Relaxed structures: C6H6N2OS2

In C6H6N2OS2, every S atom was replaced by Se or Te. Each began in the structure of C6H6N2OS2, and the atoms and the lattice relaxed within its symmetry.

C6H6N2OS2 (P21), relaxed in r2SCAN+D3(BJ):
{"group": "P2_1", "cell": {"a": 9.024, "b": 4.688, "c": 10.037, "beta": 116.1}, "sites": [["C", "2a", 0.1833, 0.1611, 0.0631], ["C", "2a", 0.2179, 0.2315, 0.209], ["C", "2a", 0.2686, 0.2902, 0.9937], ["C", "2a", 0.3407, 0.4348, 0.2888], ["C", "2a", 0.3904, 0.4897, 0.0719], ["C", "2a", 0.4268, 0.5608, 0.2168], ["H", "2a", 0.0884, 0.0049, 0.0046], ["H", "2a", 0.2395, 0.2368, 0.8801], ["H", "2a", 0.2958, 0.4711, 0.4719], ["H", "2a", 0.4506, 0.6815, 0.4729], ["H", "2a", 0.458, 0.5922, 0.0188], ["H", "2a", 0.4786, 0.2175, 0.7241], ["N", "2a", 0.0282, 0.7987, 0.7205], ["N", "2a", 0.382, 0.5011, 0.4344], ["O", "2a", 0.1854, 0.4827, 0.6155], ["S", "2a", 0.1092, 0.0517, 0.2924], ["S", "2a", 0.168, 0.7636, 0.6743]]}

C6H6N2OS2 (P21), relaxed in rVV10:
{"group": "P2_1", "cell": {"a": 9.03, "b": 4.631, "c": 10.099, "beta": 115.35}, "sites": [["C", "2a", 0.1812, 0.1616, 0.062], ["C", "2a", 0.2162, 0.2303, 0.2078], ["C", "2a", 0.2677, 0.2921, 0.9925], ["C", "2a", 0.3406, 0.4334, 0.2875], ["C", "2a", 0.3911, 0.4917, 0.0704], ["C", "2a", 0.4279, 0.5611, 0.2152], ["H", "2a", 0.085, 0.0053, 0.0034], ["H", "2a", 0.2385, 0.2396, 0.879], ["H", "2a", 0.2967, 0.4678, 0.4728], ["H", "2a", 0.4531, 0.6804, 0.4726], ["H", "2a", 0.4596, 0.5954, 0.0171], ["H", "2a", 0.4761, 0.2179, 0.7259], ["N", "2a", 0.0287, 0.8055, 0.7166], ["N", "2a", 0.3825, 0.4982, 0.4332], ["O", "2a", 0.1939, 0.4749, 0.6179], ["S", "2a", 0.1052, 0.046, 0.2909], ["S", "2a", 0.1712, 0.7688, 0.6702]]}

C6H6N2OSe2 (P21), relaxed in rVV10:
{"group": "P2_1", "cell": {"a": 9.231, "b": 4.549, "c": 10.186, "beta": 113.13}, "sites": [["C", "2a", 0.1852, 0.1772, 0.062], ["C", "2a", 0.2176, 0.229, 0.2065], ["C", "2a", 0.2733, 0.3165, 0.9958], ["C", "2a", 0.3407, 0.4213, 0.289], ["C", "2a", 0.3937, 0.51, 0.0756], ["C", "2a", 0.4274, 0.5623, 0.2193], ["H", "2a", 0.0904, 0.0272, 0.001], ["H", "2a", 0.2471, 0.2765, 0.8834], ["H", "2a", 0.3015, 0.4243, 0.4779], ["H", "2a", 0.4541, 0.6434, 0.4773], ["H", "2a", 0.4623, 0.6227, 0.0248], ["H", "2a", 0.4792, 0.2164, 0.7208], ["N", "2a", 0.0292, 0.8407, 0.706], ["N", "2a", 0.3824, 0.4651, 0.4341], ["O", "2a", 0.2152, 0.428, 0.6322], ["Se", "2a", 0.0895, 0.0187, 0.2874], ["Se", "2a", 0.19, 0.7906, 0.6582]]}

C6H6N2OTe2 (P21), relaxed in rVV10:
{"group": "P2_1", "cell": {"a": 9.729, "b": 4.517, "c": 10.095, "beta": 109.71}, "sites": [["C", "2a", 0.1959, 0.2065, 0.0601], ["C", "2a", 0.2259, 0.2343, 0.2057], ["C", "2a", 0.28, 0.3554, 0.9932], ["C", "2a", 0.3453, 0.4084, 0.2884], ["C", "2a", 0.3939, 0.5383, 0.0733], ["C", "2a", 0.4262, 0.5656, 0.2181], ["H", "2a", 0.106, 0.066, 0.9977], ["H", "2a", 0.2566, 0.3291, 0.8804], ["H", "2a", 0.3146, 0.3733, 0.4834], ["H", "2a", 0.4589, 0.661, 0.0225], ["H", "2a", 0.4593, 0.5899, 0.4808], ["H", "2a", 0.4848, 0.2103, 0.7217], ["N", "2a", 0.0307, 0.8487, 0.6932], ["N", "2a", 0.3895, 0.4187, 0.4345], ["O", "2a", 0.2239, 0.3798, 0.6313], ["Te", "2a", 0.0824, 0.9853, 0.2858], ["Te", "2a", 0.2044, 0.7994, 0.6417]]}

C6H6N2OSe2 (P21), held on the lattice of C6H6N2OS2, relaxed in r2SCAN+D3(BJ):
{"group": "P2_1", "cell": {"a": 9.023, "b": 4.693, "c": 10.033, "beta": 116.2}, "sites": [["C", "2a", 0.19, 0.1604, 0.0619], ["C", "2a", 0.2217, 0.2255, 0.2074], ["C", "2a", 0.2753, 0.2985, 0.9949], ["C", "2a", 0.3408, 0.4312, 0.2899], ["C", "2a", 0.3923, 0.5034, 0.0748], ["C", "2a", 0.4252, 0.5694, 0.2197], ["H", "2a", 0.0974, 0.0022, 0.0006], ["H", "2a", 0.2486, 0.2506, 0.8812], ["H", "2a", 0.2984, 0.447, 0.4765], ["H", "2a", 0.4495, 0.6698, 0.4773], ["H", "2a", 0.4588, 0.6145, 0.0233], ["H", "2a", 0.4836, 0.2304, 0.72], ["N", "2a", 0.0292, 0.8263, 0.7141], ["N", "2a", 0.3813, 0.49, 0.4362], ["O", "2a", 0.2065, 0.4432, 0.6299], ["Se", "2a", 0.0974, 0.0252, 0.2897], ["Se", "2a", 0.188, 0.7825, 0.6667]]}

C6H6N2OSe2 (P21), held on the lattice of C6H6N2OS2, relaxed in rVV10:
{"group": "P2_1", "cell": {"a": 9.03, "b": 4.631, "c": 10.099, "beta": 115.35}, "sites": [["C", "2a", 0.1876, 0.1591, 0.0605], ["C", "2a", 0.2202, 0.2233, 0.2058], ["C", "2a", 0.2735, 0.2994, 0.9927], ["C", "2a", 0.3408, 0.4294, 0.2875], ["C", "2a", 0.3916, 0.5057, 0.0715], ["C", "2a", 0.4255, 0.5704, 0.2163], ["H", "2a", 0.0941, 0.0001, 0.9997], ["H", "2a", 0.2467, 0.2516, 0.8793], ["H", "2a", 0.3008, 0.4416, 0.477], ["H", "2a", 0.4525, 0.6687, 0.4757], ["H", "2a", 0.4581, 0.6189, 0.0191], ["H", "2a", 0.4826, 0.2334, 0.7244], ["N", "2a", 0.0292, 0.8362, 0.7092], ["N", "2a", 0.3825, 0.4868, 0.4339], ["O", "2a", 0.2164, 0.4359, 0.6323], ["Se", "2a", 0.093, 0.0185, 0.2891], ["Se", "2a", 0.192, 0.7908, 0.6611]]}
